Relaxed structures: NbSnS2Se2

In NbSnS2Se2, a fraction x of the Sn atoms was replaced by Ti. Every composition used one cell of 12 atoms with 2 of these sites, and the atoms and the lattice relaxed.

NbSnS2Se2 (C2/m), relaxed in r2SCAN+rVV10 (our DFT code):
{"group": "C2/m", "cell": {"a": 6.213, "b": 3.586, "c": 12.133, "beta": 90.09}, "sites": [["Nb", "2a", 0, 0, 0], ["S", "4i", 0.1663, 0.5, 0.3769], ["Se", "4i", 0.1666, 0.5, 0.8679], ["Sn", "2c", 0, 0, 0.5]]}

NbSnS2Se2 (C2/m), relaxed in rVV10 (VASP):
{"group": "C2/m", "cell": {"a": 6.323, "b": 3.65, "c": 12.01, "beta": 90.1}, "sites": [["Nb", "2a", 0, 0, 0], ["S", "4i", 0.1663, 0.5, 0.3728], ["Se", "4i", 0.1665, 0.5, 0.8645], ["Sn", "2c", 0, 0, 0.5]]}

Nb2TiSnS4Se4 (C2/m), relaxed in rVV10 (VASP):
{"group": "C2/m", "cell": {"a": 24.666, "b": 3.563, "c": 6.264, "beta": 104.63}, "sites": [["Nb", "4i", 0.2498, 0.5, 0.7499], ["S", "4i", 0.0601, 0.5, 0.2111], ["S", "4i", 0.062, 0, 0.7468], ["Se", "4i", 0.1805, 0, 0.5124], ["Se", "4i", 0.1808, 0.5, 0.0139], ["Sn", "2d", 0, 0.5, 0.5], ["Ti", "2a", 0, 0, 0]]}

Nb2TiSnS4Se4 (C2/m), relaxed in LDA (our DFT code):
{"group": "C2/m", "cell": {"a": 23.723, "b": 3.442, "c": 6.06, "beta": 104.76}, "sites": [["Nb", "4i", 0.2498, 0.5, 0.7493], ["S", "4i", 0.0621, 0.5, 0.9108], ["S", "4i", 0.0639, 0, 0.3782], ["Se", "4i", 0.1788, 0, 0.8479], ["Se", "4i", 0.1789, 0.5, 0.3466], ["Sn", "2d", 0, 0.5, 0.5], ["Ti", "2a", 0, 0, 0]]}

NbTiS2Se2 (C2/m), relaxed in r2SCAN+rVV10 (our DFT code):
{"group": "C2/m", "cell": {"a": 5.972, "b": 3.45, "c": 11.967, "beta": 90.04}, "sites": [["Nb", "2a", 0, 0, 0], ["S", "4i", 0.1667, 0.5, 0.3834], ["Se", "4i", 0.1666, 0.5, 0.861], ["Ti", "2c", 0, 0, 0.5]]}

NbTiS2Se2 (C2/m), relaxed in rVV10 (VASP):
{"group": "C2/m", "cell": {"a": 6.03, "b": 3.484, "c": 11.974, "beta": 90.01}, "sites": [["Nb", "2a", 0, 0, 0], ["S", "4i", 0.1669, 0.5, 0.6179], ["Se", "4i", 0.1667, 0.5, 0.1422], ["Ti", "2c", 0, 0, 0.5]]}

NbTiS2Se2 (C2/m), relaxed in LDA (our DFT code):
{"group": "C2/m", "cell": {"a": 5.818, "b": 3.362, "c": 11.439, "beta": 90.01}, "sites": [["Nb", "2a", 0, 0, 0], ["S", "4i", 0.1668, 0.5, 0.377], ["Se", "4i", 0.1665, 0.5, 0.8531], ["Ti", "2c", 0, 0, 0.5]]}
